Computed properties of RuCoPbO6 (P312)

The starting structure is a calculated one from the Alexandria database (agm005100499).

r2SCAN: meta-GGA DFT (VASP), gave the structure
PBEsol: plane-wave DFT (VASP), relaxed for itself
PET-OMat-S: machine-learned potential, relaxed for itself

Computing times, on virtual CPUs of a shared Intel Xeon server
Method | k-points | One run
r2SCAN (VASP) | 7×7×6 | not given
r2SCAN (GPAW) | 7×7×6 | 9.2 min on 8 CPUs
PBEsol (VASP) | 7×7×6 | not given
r2SCAN-L (VASP) | 7×7×6 | not given
PET-OMat-S | n/a | under 1 s on 1 CPU
PBEsol+DMFT (w2dynamics) | 10×10×10 | not given
One run is the wall time to compute the 9-atom cell from scratch, at fixed geometry with those k-points, plus any analysis of its bands, orbitals and charges, which differs between methods. DMFT's k-points and times are for primitive cells, which can have fewer atoms, and one run covers its bands and all the iterations of its loop.

r2SCAN tends to overstate a metal's moments. r2SCAN often misses the gap of magnetic compounds like this one. The density of states is a broadened average over interpolated bands, and can be 20% or more from the value at the Fermi level itself. The spins were started parallel, and another order may lie lower.

The crystal is trigonal, P312 (No. 149), with a = 5.046 Å, c = 4.895 Å. Its sites are O 6l (0.0070, 0.3857, 0.287); Co 1d (1/3, 2/3, 1/2); Ru 1f (2/3, 1/3, 1/2); Pb 1a (0, 0, 0).

Property | r2SCAN | PBEsol | PET-OMat-S
Formation energy (eV/atom) | −1.142 | −1.078 | n/a
Spin moment per atom (μB) | 0.13 | 0.11 | n/a
Volume per atom (Å³) | 11.99 | 12.04 | 12.53
Bulk modulus (GPa) | n/a | n/a | 75
Density of states at E_F (states/eV per atom) | 0.29 | 0.42 | n/a

It has no band gap in r2SCAN, and the states at the Fermi level are mainly O p, Co d and Ru d. Local-orbital LDA in the program SIESTA disagrees on the density of states at E_F, giving 0.70 states/eV per atom. The hybrid HSE06 in the program VASP has no result, as it failed a test of convergence. Dynamical mean-field theory (PBEsol+DMFT in w2dynamics; U = 8.1 eV and J = 0.88 eV on Co d; U = 4.8 eV and J = 0.62 eV on Ru d; a static U of 8 eV on O p) describes the paramagnet at 600 K. Such results depend on U and J, and some true Mott insulators stay metals. The paramagnet is a bad metal, in which d electrons of Ru scatter too strongly to form quasiparticles, so it has no mass enhancement. It has unscreened d moments of up to 1.2 μB.

At 0 K, PET-OMat-S finds no imaginary vibration in a supercell of 72 atoms.